Relaxed structures: Cs2LiYI6

In Cs2LiYI6, every Cs atom was replaced by K, Rb or Tl. Each began in the structure of Cs2LiYI6, and the atoms and the lattice relaxed within its symmetry.

Cs2LiYI6 (Fm-3m), relaxed in LDA (our DFT code):
{"group": "Fm-3m", "cell": {"a": 11.551}, "sites": [["Cs", "8c", 0.25, 0.25, 0.25], ["I", "24e", 0, 0, 0.2454], ["Li", "4a", 0, 0, 0], ["Y", "4b", 0, 0, 0.5]]}

Cs2LiYI6 (Fm-3m), relaxed in N12 (VASP):
{"group": "Fm-3m", "cell": {"a": 11.936}, "sites": [["Cs", "8c", 0.25, 0.25, 0.25], ["I", "24e", 0, 0, 0.2495], ["Li", "4a", 0, 0, 0], ["Y", "4b", 0, 0, 0.5]]}

Cs2LiYI6 (Fm-3m), relaxed in WC (SIESTA):
{"group": "Fm-3m", "cell": {"a": 11.784}, "sites": [["Cs", "8c", 0.25, 0.25, 0.25], ["I", "24e", 0, 0, 0.2477], ["Li", "4a", 0, 0, 0], ["Y", "4b", 0, 0, 0.5]]}

K2LiYI6 (Fm-3m), unstable to distortion according to a learned potential, relaxed in HSE06 (our DFT code):
{"group": "Fm-3m", "cell": {"a": 11.905}, "sites": [["I", "24e", 0, 0, 0.2481], ["K", "8c", 0.25, 0.25, 0.25], ["Li", "4a", 0, 0, 0], ["Y", "4b", 0, 0, 0.5]]}

K2LiYI6 (Fm-3m), unstable to distortion according to a learned potential, relaxed in PBEsol (GPAW):
{"group": "Fm-3m", "cell": {"a": 11.705}, "sites": [["I", "24e", 0, 0, 0.2466], ["K", "8c", 0.25, 0.25, 0.25], ["Li", "4a", 0, 0, 0], ["Y", "4b", 0, 0, 0.5]]}

K2LiYI6 (Fm-3m), unstable to distortion according to a learned potential, relaxed in r2SCAN (our DFT code):
{"group": "Fm-3m", "cell": {"a": 11.898}, "sites": [["I", "24e", 0, 0, 0.2477], ["K", "8c", 0.25, 0.25, 0.25], ["Li", "4a", 0, 0, 0], ["Y", "4b", 0, 0, 0.5]]}

K2LiYI6 (Fm-3m), unstable to distortion according to a learned potential, relaxed in N12 (VASP):
{"group": "Fm-3m", "cell": {"a": 11.809}, "sites": [["I", "24e", 0, 0, 0.2481], ["K", "8c", 0.25, 0.25, 0.25], ["Li", "4a", 0, 0, 0], ["Y", "4b", 0, 0, 0.5]]}

K2LiYI6 (Fm-3m), unstable to distortion according to a learned potential, relaxed in WC (SIESTA):
{"group": "Fm-3m", "cell": {"a": 11.716}, "sites": [["I", "24e", 0, 0, 0.247], ["K", "8c", 0.25, 0.25, 0.25], ["Li", "4a", 0, 0, 0], ["Y", "4b", 0, 0, 0.5]]}

Rb2LiYI6 (Fm-3m), unstable to distortion according to a learned potential, relaxed in HSE06 (our DFT code):
{"group": "Fm-3m", "cell": {"a": 11.954}, "sites": [["I", "24e", 0, 0, 0.2487], ["Li", "4a", 0, 0, 0], ["Rb", "8c", 0.25, 0.25, 0.25], ["Y", "4b", 0, 0, 0.5]]}

Rb2LiYI6 (Fm-3m), unstable to distortion according to a learned potential, relaxed in PBEsol (GPAW):
{"group": "Fm-3m", "cell": {"a": 11.744}, "sites": [["I", "24e", 0, 0, 0.247], ["Li", "4a", 0, 0, 0], ["Rb", "8c", 0.25, 0.25, 0.25], ["Y", "4b", 0, 0, 0.5]]}

Rb2LiYI6 (Fm-3m), unstable to distortion according to a learned potential, relaxed in r2SCAN (our DFT code):
{"group": "Fm-3m", "cell": {"a": 11.937}, "sites": [["I", "24e", 0, 0, 0.2481], ["Li", "4a", 0, 0, 0], ["Rb", "8c", 0.25, 0.25, 0.25], ["Y", "4b", 0, 0, 0.5]]}

Rb2LiYI6 (Fm-3m), unstable to distortion according to a learned potential, relaxed in N12 (VASP):
{"group": "Fm-3m", "cell": {"a": 11.867}, "sites": [["I", "24e", 0, 0, 0.2487], ["Li", "4a", 0, 0, 0], ["Rb", "8c", 0.25, 0.25, 0.25], ["Y", "4b", 0, 0, 0.5]]}

Rb2LiYI6 (Fm-3m), unstable to distortion according to a learned potential, relaxed in WC (SIESTA):
{"group": "Fm-3m", "cell": {"a": 11.748}, "sites": [["I", "24e", 0, 0, 0.2473], ["Li", "4a", 0, 0, 0], ["Rb", "8c", 0.25, 0.25, 0.25], ["Y", "4b", 0, 0, 0.5]]}

Tl2LiYI6 (Fm-3m), unstable to distortion according to a learned potential, relaxed in PBEsol (GPAW):
{"group": "Fm-3m", "cell": {"a": 11.554}, "sites": [["I", "24e", 0, 0, 0.2451], ["Li", "4a", 0, 0, 0], ["Tl", "8c", 0.25, 0.25, 0.25], ["Y", "4b", 0, 0, 0.5]]}

Tl2LiYI6 (Fm-3m), unstable to distortion according to a learned potential, relaxed in r2SCAN (our DFT code):
{"group": "Fm-3m", "cell": {"a": 11.787}, "sites": [["I", "24e", 0, 0, 0.2465], ["Li", "4a", 0, 0, 0], ["Tl", "8c", 0.25, 0.25, 0.25], ["Y", "4b", 0, 0, 0.5]]}

Tl2LiYI6 (Fm-3m), unstable to distortion according to a learned potential, relaxed in LDA (our DFT code):
{"group": "Fm-3m", "cell": {"a": 11.336}, "sites": [["I", "24e", 0, 0, 0.2433], ["Li", "4a", 0, 0, 0], ["Tl", "8c", 0.25, 0.25, 0.25], ["Y", "4b", 0, 0, 0.5]]}

Tl2LiYI6 (Fm-3m), unstable to distortion according to a learned potential, relaxed in N12 (VASP):
{"group": "Fm-3m", "cell": {"a": 11.692}, "sites": [["I", "24e", 0, 0, 0.2468], ["Li", "4a", 0, 0, 0], ["Tl", "8c", 0.25, 0.25, 0.25], ["Y", "4b", 0, 0, 0.5]]}

Tl2LiYI6 (Fm-3m), unstable to distortion according to a learned potential, relaxed in WC (SIESTA):
{"group": "Fm-3m", "cell": {"a": 11.546}, "sites": [["I", "24e", 0, 0, 0.2453], ["Li", "4a", 0, 0, 0], ["Tl", "8c", 0.25, 0.25, 0.25], ["Y", "4b", 0, 0, 0.5]]}

Rb2LiYI6 (Fm-3m), held on the lattice of Cs2LiYI6, relaxed in HSE06 (our DFT code):
{"group": "Fm-3m", "cell": {"a": 12.034}, "sites": [["I", "24e", 0, 0, 0.2496], ["Li", "4a", 0, 0, 0], ["Rb", "8c", 0.25, 0.25, 0.25], ["Y", "4b", 0, 0, 0.5]]}

Rb2LiYI6 (Fm-3m), held on the lattice of Cs2LiYI6, relaxed in PBEsol (GPAW):
{"group": "Fm-3m", "cell": {"a": 11.794}, "sites": [["I", "24e", 0, 0, 0.2475], ["Li", "4a", 0, 0, 0], ["Rb", "8c", 0.25, 0.25, 0.25], ["Y", "4b", 0, 0, 0.5]]}

Rb2LiYI6 (Fm-3m), held on the lattice of Cs2LiYI6, relaxed in r2SCAN (our DFT code):
{"group": "Fm-3m", "cell": {"a": 12.012}, "sites": [["I", "24e", 0, 0, 0.2489], ["Li", "4a", 0, 0, 0], ["Rb", "8c", 0.25, 0.25, 0.25], ["Y", "4b", 0, 0, 0.5]]}

Rb2LiYI6 (Fm-3m), held on the lattice of Cs2LiYI6, relaxed in N12 (VASP):
{"group": "Fm-3m", "cell": {"a": 11.936}, "sites": [["I", "24e", 0, 0, 0.2495], ["Li", "4a", 0, 0, 0], ["Rb", "8c", 0.25, 0.25, 0.25], ["Y", "4b", 0, 0, 0.5]]}

Rb2LiYI6 (Fm-3m), held on the lattice of Cs2LiYI6, relaxed in WC (SIESTA):
{"group": "Fm-3m", "cell": {"a": 11.784}, "sites": [["I", "24e", 0, 0, 0.2477], ["Li", "4a", 0, 0, 0], ["Rb", "8c", 0.25, 0.25, 0.25], ["Y", "4b", 0, 0, 0.5]]}
